Relaxed structures: C5H10N2O5

Hydrostatic pressure was applied to C5H10N2O5. The atoms and the lattice relaxed at each pressure.

C5H10N2O5 (C2/c), relaxed in rVV10:
{"group": "C2/c", "cell": {"a": 18.887, "b": 6.443, "c": 6.244, "beta": 90.44}, "sites": [["C", "4e", 0, 0.2499, 0.75], ["C", "8f", 0.1609, 0.3759, 0.4127], ["C", "8f", 0.2173, 0.2119, 0.4391], ["H", "8f", 0.0594, 0.0103, 0.3333], ["H", "8f", 0.0619, 0.4124, 0.3221], ["H", "8f", 0.0962, 0.2336, 0.8953], ["H", "8f", 0.1942, 0.0748, 0.5162], ["H", "8f", 0.2322, 0.1635, 0.2761], ["N", "8f", 0.0535, 0.1466, 0.8467], ["O", "4e", 0, 0.4494, 0.75], ["O", "8f", 0.0982, 0.2963, 0.3546], ["O", "8f", 0.171, 0.4361, 0.9361]]}

C5H10N2O5 (C2/c), relaxed in r2SCAN+D3(BJ):
{"group": "C2/c", "cell": {"a": 18.644, "b": 6.446, "c": 6.233, "beta": 90.27}, "sites": [["C", "4e", 0, 0.2514, 0.75], ["C", "8f", 0.1604, 0.3754, 0.4149], ["C", "8f", 0.217, 0.2122, 0.4404], ["H", "8f", 0.0587, 0.007, 0.335], ["H", "8f", 0.0618, 0.4127, 0.3233], ["H", "8f", 0.0959, 0.2344, 0.8977], ["H", "8f", 0.1936, 0.0766, 0.518], ["H", "8f", 0.2315, 0.1634, 0.2781], ["N", "8f", 0.0533, 0.1485, 0.847], ["O", "4e", 0, 0.4484, 0.75], ["O", "8f", 0.0978, 0.2974, 0.3553], ["O", "8f", 0.1706, 0.439, 0.9406]]}

C5H10N2O5 (C2/c), at 0.5 GPa, relaxed in rVV10:
{"group": "C2/c", "cell": {"a": 18.834, "b": 6.414, "c": 6.126, "beta": 90.2}, "sites": [["C", "4e", 0, 0.2469, 0.75], ["C", "8f", 0.1608, 0.3772, 0.4128], ["C", "8f", 0.217, 0.2118, 0.4398], ["H", "8f", 0.0597, 0.0141, 0.3341], ["H", "8f", 0.0615, 0.4149, 0.322], ["H", "8f", 0.0965, 0.2312, 0.8962], ["H", "8f", 0.1936, 0.0757, 0.5212], ["H", "8f", 0.2313, 0.1608, 0.2738], ["N", "8f", 0.0536, 0.1435, 0.848], ["O", "4e", 0, 0.4474, 0.75], ["O", "8f", 0.0979, 0.2979, 0.3549], ["O", "8f", 0.1713, 0.4339, 0.9354]]}

C5H10N2O5 (C2/c), at 0.5 GPa, relaxed in r2SCAN+D3(BJ):
{"group": "C2/c", "cell": {"a": 18.592, "b": 6.41, "c": 6.114, "beta": 90.02}, "sites": [["C", "4e", 0, 0.2484, 0.75], ["C", "8f", 0.1603, 0.3768, 0.415], ["C", "8f", 0.2167, 0.212, 0.4411], ["H", "8f", 0.0589, 0.011, 0.3361], ["H", "8f", 0.0614, 0.4151, 0.3236], ["H", "8f", 0.0962, 0.232, 0.8987], ["H", "8f", 0.1931, 0.0771, 0.5227], ["H", "8f", 0.2307, 0.161, 0.2757], ["N", "8f", 0.0534, 0.1454, 0.8485], ["O", "4e", 0, 0.4466, 0.75], ["O", "8f", 0.0974, 0.299, 0.3562], ["O", "8f", 0.1708, 0.4365, 0.9394]]}

C5H10N2O5 (C2/c), at 1 GPa, relaxed in rVV10:
{"group": "C2/c", "cell": {"a": 18.84, "b": 6.377, "c": 6.024, "beta": 90.39}, "sites": [["C", "4e", 0, 0.2445, 0.75], ["C", "8f", 0.1609, 0.3789, 0.4131], ["C", "8f", 0.2168, 0.2119, 0.4397], ["H", "8f", 0.0598, 0.0175, 0.3352], ["H", "8f", 0.0612, 0.4174, 0.3229], ["H", "8f", 0.0968, 0.2292, 0.8975], ["H", "8f", 0.1934, 0.0755, 0.5232], ["H", "8f", 0.2305, 0.1606, 0.2706], ["N", "8f", 0.0537, 0.141, 0.8499], ["O", "4e", 0, 0.4462, 0.75], ["O", "8f", 0.0977, 0.2996, 0.3564], ["O", "8f", 0.1716, 0.4311, 0.9345]]}

C5H10N2O5 (C2/c), at 1 GPa, relaxed in r2SCAN+D3(BJ):
{"group": "C2/c", "cell": {"a": 18.58, "b": 6.373, "c": 6.013, "beta": 90.08}, "sites": [["C", "4e", 0, 0.2456, 0.75], ["C", "8f", 0.1603, 0.3784, 0.415], ["C", "8f", 0.2165, 0.2122, 0.4408], ["H", "8f", 0.0591, 0.0148, 0.3369], ["H", "8f", 0.061, 0.4178, 0.3241], ["H", "8f", 0.0965, 0.2297, 0.8994], ["H", "8f", 0.1928, 0.0769, 0.5244], ["H", "8f", 0.2301, 0.1608, 0.2724], ["N", "8f", 0.0535, 0.1424, 0.8498], ["O", "4e", 0, 0.445, 0.75], ["O", "8f", 0.0972, 0.3008, 0.3574], ["O", "8f", 0.1712, 0.4337, 0.9382]]}

C5H10N2O5 (C2/c), at 1.5 GPa, relaxed in rVV10:
{"group": "C2/c", "cell": {"a": 18.828, "b": 6.348, "c": 5.94, "beta": 90.47}, "sites": [["C", "4e", 0, 0.2422, 0.75], ["C", "8f", 0.1609, 0.3803, 0.4132], ["C", "8f", 0.2166, 0.2121, 0.4396], ["H", "8f", 0.0601, 0.0205, 0.3359], ["H", "8f", 0.0609, 0.4196, 0.3234], ["H", "8f", 0.097, 0.2274, 0.8982], ["H", "8f", 0.1932, 0.0756, 0.525], ["H", "8f", 0.2298, 0.1603, 0.2679], ["N", "8f", 0.0538, 0.1386, 0.851], ["O", "4e", 0, 0.4449, 0.75], ["O", "8f", 0.0975, 0.3012, 0.3575], ["O", "8f", 0.172, 0.4288, 0.9336]]}

C5H10N2O5 (C2/c), at 1.5 GPa, relaxed in r2SCAN+D3(BJ):
{"group": "C2/c", "cell": {"a": 18.568, "b": 6.343, "c": 5.926, "beta": 90.16}, "sites": [["C", "4e", 0, 0.2431, 0.75], ["C", "8f", 0.1604, 0.3799, 0.4149], ["C", "8f", 0.2163, 0.2123, 0.441], ["H", "8f", 0.0594, 0.0182, 0.3375], ["H", "8f", 0.0607, 0.4202, 0.3244], ["H", "8f", 0.0968, 0.2277, 0.8998], ["H", "8f", 0.1925, 0.0772, 0.5269], ["H", "8f", 0.2294, 0.16, 0.27], ["N", "8f", 0.0537, 0.1398, 0.8509], ["O", "4e", 0, 0.4435, 0.75], ["O", "8f", 0.097, 0.3025, 0.3582], ["O", "8f", 0.1716, 0.4312, 0.9369]]}
